Relaxed structures: HfTiC

In HfTiC, one Ti atom in 8 was replaced by V, Zr or Ag. All runs used one cell of 24 atoms, in which the atoms and the lattice relaxed.

HfTiC (Cmmm), relaxed in r2SCAN (VASP):
{"group": "Cmmm", "cell": {"a": 7.065, "b": 7.667, "c": 3.252}, "sites": [["C", "2a", 0, 0, 0], ["C", "2c", 0, 0.5, 0.5], ["Hf", "4i", 0, 0.2953, 0], ["Ti", "4h", 0.1987, 0, 0.5]]}

V substituting for Ti in HfTiC (Cmmm), 1 in 8, relaxed in r2SCAN (VASP):
{"group": "Imm2", "cell": {"a": 7.671, "b": 12.951, "c": 7.016}, "sites": [["C", "2a", 0, 0, 0.5001], ["C", "2b", 0, 0.5, 0.509], ["C", "4d", 0, 0.1256, 0.9998], ["C", "4d", 0, 0.2498, 0.4992], ["C", "4d", 0, 0.3779, 0.9944], ["Hf", "8e", 0.205, 0.3749, 0.5025], ["Hf", "8e", 0.2052, 0.1246, 0.4976], ["Ti", "2a", 0, 0, 0.1986], ["Ti", "2a", 0, 0, 0.8017], ["Ti", "2b", 0, 0.5, 0.2026], ["Ti", "4d", 0, 0.2501, 0.8006], ["Ti", "4d", 0, 0.2532, 0.1973], ["V", "2b", 0, 0.5, 0.805]]}

V substituting for Ti in HfTiC (Cmmm), 1 in 8, relaxed in PBEsol (Quantum ESPRESSO):
{"group": "Imm2", "cell": {"a": 7.649, "b": 12.86, "c": 6.955}, "sites": [["C", "2a", 0, 0, 0.4998], ["C", "2b", 0, 0.5, 0.4911], ["C", "4d", 0, 0.1256, 0.9999], ["C", "4d", 0, 0.2498, 0.501], ["C", "4d", 0, 0.3778, 0.0055], ["Hf", "8e", 0.2053, 0.3749, 0.4974], ["Hf", "8e", 0.2055, 0.1245, 0.5024], ["Ti", "2a", 0, 0, 0.1982], ["Ti", "2a", 0, 0, 0.8014], ["Ti", "2b", 0, 0.5, 0.7974], ["Ti", "4d", 0, 0.2501, 0.1995], ["Ti", "4d", 0, 0.2533, 0.8029], ["V", "2b", 0, 0.5, 0.195]]}

Zr substituting for Ti in HfTiC (Cmmm), 1 in 8, relaxed in r2SCAN (VASP):
{"group": "Imm2", "cell": {"a": 7.663, "b": 13.075, "c": 7.163}, "sites": [["C", "2a", 0, 0, 0.5], ["C", "2b", 0, 0.5, 0.5143], ["C", "4d", 0, 0.1242, 0.9993], ["C", "4d", 0, 0.2502, 0.4996], ["C", "4d", 0, 0.3702, 0.9898], ["Hf", "8e", 0.2037, 0.1255, 0.4964], ["Hf", "8e", 0.2051, 0.3745, 0.5049], ["Ti", "2a", 0, 0, 0.1993], ["Ti", "2a", 0, 0, 0.8014], ["Ti", "2b", 0, 0.5, 0.8037], ["Ti", "4d", 0, 0.2465, 0.8], ["Ti", "4d", 0, 0.2498, 0.1983], ["Zr", "2b", 0, 0.5, 0.2023]]}

Zr substituting for Ti in HfTiC (Cmmm), 1 in 8, relaxed in PBEsol (Quantum ESPRESSO):
{"group": "Imm2", "cell": {"a": 7.64, "b": 12.978, "c": 7.098}, "sites": [["C", "2a", 0, 0, 0.5], ["C", "2b", 0, 0.5, 0.4857], ["C", "4d", 0, 0.1241, 0.0005], ["C", "4d", 0, 0.2502, 0.5009], ["C", "4d", 0, 0.3701, 0.0097], ["Hf", "8e", 0.2041, 0.1256, 0.5036], ["Hf", "8e", 0.2054, 0.3745, 0.4948], ["Ti", "2a", 0, 0, 0.1987], ["Ti", "2a", 0, 0, 0.8007], ["Ti", "2b", 0, 0.5, 0.1961], ["Ti", "4d", 0, 0.2463, 0.2004], ["Ti", "4d", 0, 0.2497, 0.8021], ["Zr", "2b", 0, 0.5, 0.7976]]}

Ag substituting for Ti in HfTiC (Cmmm), 1 in 8, relaxed in r2SCAN (VASP):
{"group": "Imm2", "cell": {"a": 7.665, "b": 13.006, "c": 7.095}, "sites": [["Ag", "2b", 0, 0.5, 0.2063], ["C", "2a", 0, 0, 0.5053], ["C", "2b", 0, 0.5, 0.5157], ["C", "4d", 0, 0.1234, 0.001], ["C", "4d", 0, 0.2521, 0.4969], ["C", "4d", 0, 0.3712, 0.9858], ["Hf", "8e", 0.2038, 0.1265, 0.4978], ["Hf", "8e", 0.2058, 0.376, 0.501], ["Ti", "2a", 0, 0, 0.2011], ["Ti", "2a", 0, 0, 0.8041], ["Ti", "2b", 0, 0.5, 0.8137], ["Ti", "4d", 0, 0.2442, 0.7986], ["Ti", "4d", 0, 0.2468, 0.1969]]}

Ag substituting for Ti in HfTiC (Cmmm), 1 in 8, relaxed in PBEsol (Quantum ESPRESSO):
{"group": "Imm2", "cell": {"a": 7.643, "b": 12.914, "c": 7.025}, "sites": [["Ag", "2b", 0, 0.5, 0.205], ["C", "2a", 0, 0, 0.5051], ["C", "2b", 0, 0.5, 0.5135], ["C", "4d", 0, 0.1236, 0.0012], ["C", "4d", 0, 0.2516, 0.4971], ["C", "4d", 0, 0.3714, 0.9869], ["Hf", "8e", 0.2039, 0.1263, 0.4983], ["Hf", "8e", 0.206, 0.3756, 0.5009], ["Ti", "2a", 0, 0, 0.201], ["Ti", "2a", 0, 0, 0.8042], ["Ti", "2b", 0, 0.5, 0.8124], ["Ti", "4d", 0, 0.245, 0.7986], ["Ti", "4d", 0, 0.2474, 0.1971]]}
